Relaxed structures: VNi2Ge

In VNi2Ge, every Ge atom was replaced by Si, Ga, Sn or Pb. Each began in the structure of VNi2Ge, and the atoms and the lattice relaxed within its symmetry.

VNi2Ge (P21/m), relaxed in PBEsol (VASP):
{"group": "P2_1/m", "cell": {"a": 5.03, "b": 3.803, "c": 5.185, "beta": 106.49}, "sites": [["Ge", "2e", 0.1399, 0.75, 0.7747], ["Ni", "2e", 0.1362, 0.75, 0.2935], ["Ni", "2e", 0.3621, 0.25, 0.5944], ["V", "2e", 0.3492, 0.25, 0.109]]}

VNi2Si (P21/m), relaxed in PBEsol (VASP):
{"group": "P2_1/m", "cell": {"a": 4.907, "b": 3.723, "c": 5.164, "beta": 105.84}, "sites": [["Ni", "2e", 0.1315, 0.75, 0.2883], ["Ni", "2e", 0.351, 0.25, 0.5912], ["Si", "2e", 0.1358, 0.75, 0.7567], ["V", "2e", 0.3473, 0.25, 0.0969]]}

VNi2Ga (P21/m), relaxed in PBEsol (VASP):
{"group": "P2_1/m", "cell": {"a": 5.209, "b": 3.515, "c": 5.572, "beta": 112.92}, "sites": [["Ga", "2e", 0.3017, 0.75, 0.8745], ["Ni", "2e", 0.1882, 0.25, 0.1203], ["Ni", "2e", 0.4351, 0.25, 0.6242], ["V", "2e", 0.0889, 0.75, 0.3766]]}

VNi2Sn (P21/m), relaxed in PBEsol (VASP):
{"group": "P2_1/m", "cell": {"a": 5.174, "b": 4.103, "c": 5.623, "beta": 115.64}, "sites": [["Ni", "2e", 0.3209, 0.25, 0.6567], ["Ni", "2e", 0.3326, 0.25, 0.2199], ["Sn", "2e", 0.2071, 0.75, 0.888], ["V", "2e", 0.1977, 0.75, 0.3913]]}

VNi2Pb (P21/m), relaxed in PBEsol (VASP):
{"group": "P2_1/m", "cell": {"a": 5.465, "b": 3.257, "c": 6.638, "beta": 98.0}, "sites": [["Ni", "2e", 0.3047, 0.25, 0.2026], ["Ni", "2e", 0.3974, 0.25, 0.593], ["Pb", "2e", 0.2168, 0.75, 0.8721], ["V", "2e", 0.1284, 0.75, 0.4083]]}

VNi2Pb (P21/m), held on the lattice of VNi2Ge, relaxed in r2SCAN (VASP):
{"group": "P2_1/m", "cell": {"a": 5.047, "b": 3.793, "c": 5.213, "beta": 105.43}, "sites": [["Ni", "2e", 0.1721, 0.75, 0.2382], ["Ni", "2e", 0.3757, 0.25, 0.5633], ["Pb", "2e", 0.1255, 0.75, 0.7312], ["V", "2e", 0.3588, 0.25, 0.0866]]}

VNi2Pb (P21/m), held on the lattice of VNi2Ge, relaxed in PBEsol (VASP):
{"group": "P2_1/m", "cell": {"a": 5.03, "b": 3.803, "c": 5.186, "beta": 106.49}, "sites": [["Ni", "2e", 0.1669, 0.75, 0.2438], ["Ni", "2e", 0.3765, 0.25, 0.5678], ["Pb", "2e", 0.1295, 0.75, 0.7357], ["V", "2e", 0.3524, 0.25, 0.0922]]}
